Relaxed structures: LaCrGe3

A uniaxial stress strained LaCrGe3 along [11-20]. Positive strain is tensile. The atoms and the rest of the lattice relaxed, so that the only stress is the imposed one.

LaCrGe3 (P63/mmc), -3% uniaxial strain along [11-20], spin-polarized, relaxed in PBE (VASP):
{"group": "Cmcm", "cell": {"a": 6.025, "b": 10.845, "c": 5.795}, "sites": [["Cr", "4a", 0, 0, 0], ["Ge", "4c", 0, 0.1906, 0.25], ["Ge", "8g", 0.2149, 0.4008, 0.25], ["La", "4c", 0, 0.3394, 0.75]]}

LaCrGe3 (P63/mmc), -1.5% uniaxial strain along [11-20], spin-polarized, relaxed in PBE (VASP):
{"group": "Cmcm", "cell": {"a": 6.118, "b": 10.799, "c": 5.774}, "sites": [["Cr", "4a", 0, 0, 0], ["Ge", "4c", 0, 0.1911, 0.25], ["Ge", "8g", 0.2136, 0.4027, 0.25], ["La", "4c", 0, 0.3361, 0.75]]}

LaCrGe3 (P63/mmc), +1.5% uniaxial strain along [11-20], spin-polarized, relaxed in PBE (VASP):
{"group": "Cmcm", "cell": {"a": 6.304, "b": 10.721, "c": 5.739}, "sites": [["Cr", "4a", 0, 0, 0], ["Ge", "4c", 0, 0.192, 0.75], ["Ge", "8g", 0.2121, 0.4055, 0.75], ["La", "4c", 0, 0.3311, 0.25]]}

LaCrGe3 (P63/mmc), +3% uniaxial strain along [11-20], spin-polarized, relaxed in PBE (VASP):
{"group": "Cmcm", "cell": {"a": 6.397, "b": 10.687, "c": 5.722}, "sites": [["Cr", "4a", 0, 0, 0], ["Ge", "4c", 0, 0.1924, 0.75], ["Ge", "8g", 0.212, 0.4066, 0.75], ["La", "4c", 0, 0.3293, 0.25]]}

LaCrGe3 (P63/mmc), +3% uniaxial strain along [11-20], other dimensions held, spin-polarized, relaxed in PBE (VASP):
{"group": "Cmcm", "cell": {"a": 6.397, "b": 10.758, "c": 5.756}, "sites": [["Cr", "4a", 0, 0, 0], ["Ge", "4c", 0, 0.1922, 0.75], ["Ge", "8g", 0.2122, 0.4062, 0.75], ["La", "4c", 0, 0.33, 0.25]]}
